Computed properties of Mn2NiIn3 (P4/mmm)

This crystal was modelled from Mn2NiAl3 (P4/mmm) by replacing Al by In.

Method
PBEsol: plane-wave DFT (VASP), gave the structure
MACE-MPA-0: machine-learned potential, relaxed for itself
LAK: meta-GGA DFT (VASP), at the PBEsol geometry

Computing times, on virtual CPUs of a shared Intel Xeon server
Method | k-points | One run
PBEsol (VASP) | 12×12×4 | not given
LAK (VASP) | 12×12×4 | not given
MACE-MPA-0 | n/a | under 1 s on 1 CPU
PBEsol+DMFT (w2dynamics) | 16×16×4 | 12 min on 8 CPUs
One run is the wall time to compute the 6-atom cell from scratch, at fixed geometry with those k-points, plus any analysis of its bands, orbitals and charges, which differs between methods. DMFT's k-points and times are for primitive cells, which can have fewer atoms, and one run covers its bands and all the iterations of its loop.

The formation energy's elemental references include antiferromagnetic fcc Mn. The anisotropy is the energy with the spins across an axis, as a mean over such directions, less that with them along it. Here that axis is the crystal's main axis of symmetry. It is the spin-orbit part alone, with no dipolar or shape energy, for a perfectly ordered crystal at 0 K, from the magnetic force theorem on a finer k-mesh than the one listed (in the first method, 22×22×6). In tests on 17 metals, PBEsol gave the measured sign for 16, but came within a factor of two for only 10. Bulk Mn2NiIn3 was computed with parallel spins. At its relaxed geometry under PBEsol, the lower of two antiparallel starts ends within 15 meV per magnetic atom, so the true order is left open.

Structure
The crystal is tetragonal (P4/mmm). Its primitive cell in extended XYZ format, in Å:
6
Lattice="3.0008 0 0 0 3.0008 0 0 0 10.6842" pbc="T T T"
In 1.5 1.5 5.342
In 1.5 1.5 1.636
In 1.5 1.5 9.048
Mn 0 0 3.467
Mn 0 0 7.217
Ni 0 0 0

Properties
Property | Method and value
Formation energy (eV/atom) | PBEsol gives 0.108, MACE-MPA-0 gives 0.093
Spin moment per atom (μB) | PBEsol gives 0.99, LAK gives 1.14
Volume per atom (Å³) | PBEsol gives 16.03, MACE-MPA-0 gives 17.17
Magnetocrystalline anisotropy (positive for an easy axis), in meV/atom | PBEsol gives 0.130

It has no band gap in PBEsol, and the states at the Fermi level are mainly Mn d. Dynamical mean-field theory (PBEsol+DMFT in w2dynamics; U = 6 eV and J = 0.76 eV on Mn d; U = 8.5 eV and J = 0.93 eV on Ni d) describes the paramagnet at 600 K. Such results depend on U and J. The paramagnet is a bad metal, in which d electrons of Mn scatter too strongly to form quasiparticles, so it has no mass enhancement. It has unscreened d moments of up to 3.2 μB.

Stability
At 0 K, MACE-MPA-0 finds no imaginary vibration in a supercell of 24 atoms. In PBEsol it is unstable against its elements.